Relaxed structures: Sb2SSeTe

Sheets with different numbers of (001) layers were taken from layered Sb2SSeTe, stacked as in the bulk. Indices refer to the conventional cell of the ordered crystal (Pm). Each sheet stands free in vacuum, and its atoms and in-plane lattice relaxed.

A sheet of Sb2SSeTe (Pm), 1 layer, relaxed in PBE+D3(BJ) (VASP):
10
Lattice="4.0399 0 0 0 6.9843 0 0 0 20.2357" pbc="T T F"
Se 2.02 1.207 6.463
S 0 4.672 6.801
Sb 0 2.34 7.974
Sb 2.02 5.841 8.192
Se 0 0.002 10.038
Te 2.02 3.476 10.098
Sb 0 4.74 12.02
Sb 2.02 1.021 12.055
S 2.02 5.836 13.476
Te 0 2.295 13.789

A sheet of Sb2SSeTe (Pm), 2 layers, relaxed in PBE+D3(BJ) (VASP):
20
Lattice="4.0504 0 0 0 7.0084 0 0 0 29.7976" pbc="T T F"
Se 2.025 1.228 6.459
S 0 4.69 6.786
Sb 0 2.352 7.974
Sb 2.025 5.865 8.152
Se 0 0.009 9.992
Te 2.025 3.514 10.091
Sb 2.025 1.016 11.979
Sb 0 4.77 12.018
S 2.025 5.885 13.461
Te 0 2.293 13.721
Se 2.025 3.638 16.071
S 0 0.062 16.387
Sb 0 4.766 17.601
Sb 2.025 1.252 17.773
Se 0 2.398 19.613
Te 2.025 5.906 19.694
Sb 0 0.165 21.615
Sb 2.025 3.435 21.629
S 2.025 1.265 23.052
Te 0 4.707 23.36

A sheet of Sb2SSeTe (Pm), 3 layers, relaxed in PBE+D3(BJ) (VASP):
30
Lattice="4.0546 0 0 0 7.0202 0 0 0 39.3595" pbc="T T F"
Se 2.027 1.241 6.48
S 0 4.706 6.807
Sb 0 2.366 7.992
Sb 2.027 5.882 8.172
Se 0 0.019 10.007
Te 2.027 3.531 10.108
Sb 2.027 1.026 11.994
Sb 0 4.789 12.029
S 2.027 5.908 13.472
Te 0 2.308 13.73
Se 2.027 3.66 16.063
S 0 0.063 16.367
Sb 0 4.778 17.601
Sb 2.027 1.257 17.731
Se 0 2.409 19.565
Te 2.027 5.941 19.686
Sb 0 0.179 21.616
Sb 2.027 3.432 21.554
S 2.027 1.294 23.043
Te 0 4.705 23.295
Se 2.027 6.056 25.624
S 0 2.471 25.938
Sb 0 0.166 27.152
Sb 2.027 3.664 27.323
Te 2.027 1.309 29.241
Se 0 4.813 29.157
Sb 0 2.58 31.158
Sb 2.027 5.854 31.173
S 2.027 3.682 32.592
Te 0 0.108 32.9
